Computed properties of Co3IrSb4Te4 (R3)

Co3IrSb4Te4 was modelled from IrSbTe (P213) by replacing 75% of the Ir by Co in an ordered pattern.

We optimised the atoms and lattice with plane-wave HSE06 in our DFT code, keeping the symmetry. For comparison we relaxed it with r2SCAN (our DFT code) and LDA+U (VASP; U = 4 eV on Co d).

Computing times, on virtual CPUs of a shared AMD EPYC server
Method | k-points | One run
HSE06 (our DFT code) | 3×3×3 | 78 s on 2 CPUs
r2SCAN (our DFT code) | 4×4×4 | 72 s on 1 CPU
LDA+U (VASP) | 4×4×4 | not given
SCAN (VASP) | 4×4×4 | not given
ωB97X (VASP) | 3×3×3 | not given
One run is the wall time to compute the 12-atom cell from scratch, at fixed geometry with those k-points, plus any analysis of its bands, orbitals and charges, which differs between methods. Semilocal runs correct the energies, forces and stresses of HSE06 (our DFT code) for a coarse k-mesh, and a single run's time leaves them out.

The properties listed below are for a state with no moment on Co. Spin-orbit coupling is left out of the properties listed below, though the crystal holds Ir, Sb and Te. The HSE06 k-mesh is coarse, which can put its gap about 0.05 eV off.

Trigonal, R3 (No. 146, hexagonal axes), with a = 8.885 Å, c = 10.828 Å
Sb 3a (0, 0, 0.6306), 9b (0.2518, 0.2578, 0.1256)
Te 3a (0, 0, 0.3709), 9b (0.4138, 0.0764, 0.2069)
Ir 3a (0, 0, 0.0009)
Co 9b (0.0002, 0.4998, 0.0001)

Co has 3 Sb at 2.57 to 2.60 and 3 Te at 2.56 to 2.60 Å.

Property | HSE06 | r2SCAN | LDA+U
Band gap (eV) | 0.90 | 0.47 | 0.23
Formation energy (eV/atom) | −0.292 | −0.223 | n/a
Volume per atom (Å³) | 20.56 | 20.88 | 19.78
Harmonic-mean electron mass (m_e) | n/a | 1.735 | n/a

In HSE06 the gap is indirect. ωB97X typically makes a semiconductor's gap 4.2 eV too wide. The hybrid ωB97X in the program VASP disagrees on the band gap, giving 4.75 eV.

At 0 K, HSE06 finds no imaginary vibration at the zone centre. Its HSE06 energy of mixing from IrSbTe and CoSbTe in the P213 structure is +6 meV/atom.